Relaxed structures: Sb2Te3

The amount of As in a sheet of strained Sb2Te3 was varied, by putting it in place of one Te atom (6-fold site) in cells of 45, 20 and 10 atoms. In each cell the atoms relaxed at a fixed lattice.

A sheet of Sb2Te3, under -2% of biaxial strain in its plane, relaxed in PBEsol+D3(BJ) (GPAW):
5
Lattice="4.2244 0 0 -2.1122 3.6584 0 0 0 20.3486" pbc="T T F"
Te 0 2.439 6.557
Sb 2.112 1.219 8.245
Te 0 0 10.174
Sb 0 2.439 12.104
Te 2.112 1.219 13.792

As substituting for Te (6-fold site) in a sheet of Sb2Te3, under -2% of biaxial strain in its plane, 3.7% As, relaxed in PBE (our DFT code):
45
Lattice="12.6732 0 0 -6.3366 10.9753 0 0 0 20.3486" pbc="T T F"
Te 0 2.408 6.446
Te -2.107 6.101 6.396
Te 2.107 6.101 6.396
Te 0 9.75 6.396
Te -4.251 9.771 6.446
Te 4.251 9.771 6.446
Te 4.161 2.403 6.47
Te 8.512 2.403 6.47
Te 6.337 6.17 6.47
Sb 6.337 1.237 8.118
Sb 0 4.865 8.129
Sb 4.239 4.869 8.118
Sb 8.434 4.869 8.118
Sb -2.123 8.543 8.129
Sb 2.123 8.543 8.129
Sb 2.011 1.161 8.304
Sb 10.662 1.161 8.304
Sb 6.337 8.653 8.304
As 0 0 10.174
Te 4.232 0 10.174
Te 8.441 0 10.174
Te -2.116 3.665 10.174
Te 2.116 3.665 10.174
Te 6.337 3.658 10.165
Te -4.221 7.31 10.174
Te 0 7.317 10.184
Te 4.221 7.31 10.174
Sb 0 2.322 12.044
Sb -4.325 9.814 12.044
Sb 4.325 9.814 12.044
Sb 4.213 2.432 12.219
Sb 8.46 2.432 12.219
Sb -2.097 6.106 12.231
Sb 2.097 6.106 12.231
Sb 6.337 6.11 12.219
Sb 0 9.739 12.231
Te 2.086 1.204 13.902
Te 10.587 1.204 13.902
Te 0 4.805 13.879
Te -2.175 8.573 13.879
Te 2.175 8.573 13.879
Te 6.337 8.567 13.902
Te 6.337 1.226 13.952
Te 4.23 4.875 13.952
Te 8.443 4.875 13.952

As substituting for Te (6-fold site) in a sheet of Sb2Te3, under -2% of biaxial strain in its plane, 8.33% As, spin-polarized, relaxed in PBE (our DFT code):
20
Lattice="8.4488 0 0 -4.2244 7.3169 0 0 0 20.3486" pbc="T T F"
Te 0 2.413 6.447
Te -2.135 6.11 6.447
Te 2.135 6.11 6.447
Te 4.224 2.439 6.598
Sb 0 4.878 8.121
Sb 2.032 1.173 8.275
Sb 6.417 1.173 8.275
Sb 4.224 4.97 8.275
As 0 0 10.174
Te 4.224 0 10.174
Te -2.112 3.658 10.174
Te 2.112 3.658 10.174
Sb 0 2.347 12.073
Sb -2.192 6.144 12.073
Sb 2.192 6.144 12.073
Sb 4.224 2.439 12.227
Te 0 4.878 13.75
Te 2.09 1.207 13.901
Te 6.359 1.207 13.901
Te 4.224 4.904 13.901

As substituting for Te (6-fold site) in a sheet of Sb2Te3, under -2% of biaxial strain in its plane, 16.7% As, relaxed in PBE (our DFT code):
10
Lattice="0 7.3169 0 -4.2244 0 0 0 0 20.3486" pbc="T T F"
Te -2.112 6.132 6.484
Te 0 2.399 6.639
Sb 0 4.972 8.257
Sb -2.112 1.126 8.402
As 0 0 10.174
Te -2.112 3.658 10.174
Sb -2.112 6.191 11.947
Sb 0 2.345 12.092
Te 0 4.918 13.709
Te -2.112 1.185 13.864

As substituting for Te (6-fold site) in a sheet of Sb2Te3, under -2% of biaxial strain in its plane, 16.7% As, relaxed in PBEsol+D3(BJ) (GPAW):
10
Lattice="0 7.3169 0 -4.2244 0 0 0 0 20.3486" pbc="T T F"
Te -2.112 6.131 6.65
Te 0 2.397 6.803
Sb 0 4.973 8.374
Sb -2.112 1.119 8.497
As 0 0 10.174
Te -2.112 3.658 10.174
Sb -2.112 6.198 11.852
Sb 0 2.343 11.975
Te 0 4.92 13.545
Te -2.112 1.186 13.699
